Computed properties of K2Na2ZrSe4 (C2/m)

This crystal was built from K2Li2HfSe4 (C2/m) by replacing Hf by Zr, then replacing Li by Na.

Method
We optimised the atoms and lattice with plane-wave r2SCAN in our DFT code, keeping the symmetry. We then ran the hybrid HSE06 (VASP) on the result. For comparison we relaxed it with PBEsol (our DFT code).

Computing times, on virtual CPUs of a shared Intel Xeon server
Method | k-points | One run
r2SCAN (our DFT code) | 6×3×6 | 1.7 min on 1 CPU
PBEsol (our DFT code) | 6×3×6 | 62 s on 1 CPU
r2SCAN (our DFT code, second run) | 6×3×6 | 81 s on 1 CPU
HSE06 (VASP) | 3×2×3 | not given
One run is the wall time to compute the 9-atom cell from scratch, at fixed geometry with those k-points, plus any analysis of its bands, orbitals and charges, which differs between methods.

The cell's proportions changed by 26% as it relaxed.

Properties
Band gap (eV): r2SCAN gives 1.29, HSE06 gives 1.83, PBEsol gives 0.92
Formation energy (eV/atom): r2SCAN gives −1.379, PBEsol gives −1.145
Volume per atom (Å³): r2SCAN gives 29.12, PBEsol gives 28.64
Bulk modulus (GPa): PBEsol gives 19
Harmonic-mean hole mass (m_e): r2SCAN gives 0.65, PBEsol gives 0.52
Shear modulus (GPa): PBEsol gives 10
Debye temperature from elasticity (K): PBEsol gives 185
Highest TO phonon at Γ (cm⁻¹): r2SCAN gives 252, PBEsol gives 244

In r2SCAN the gap is direct; the valence edge is mainly Se p; the conduction edge is mainly Zr d. The machine-learned potential MACE-MPA-0+D3(BJ) has no result, as it relaxes the crystal to another structure.

Stability
At 0 K, r2SCAN finds a vibration that is very soft or unstable.

Structure
Monoclinic, C2/m (No. 12), with a = 16.803 Å, b = 4.199 Å, c = 8.659 Å, β = 120.9°
Na 4i (0.3315, 0, 0.066)
K 4i (0.1610, 0, 0.531)
Se 4i (0.1896, 0, 0.166), 4i (0.5194, 0, 0.228)
Zr 2a (0, 0, 0)

K has 5 Se at 3.25 to 3.43 Å; Zr has 6 Se at 2.74 to 2.78 Å.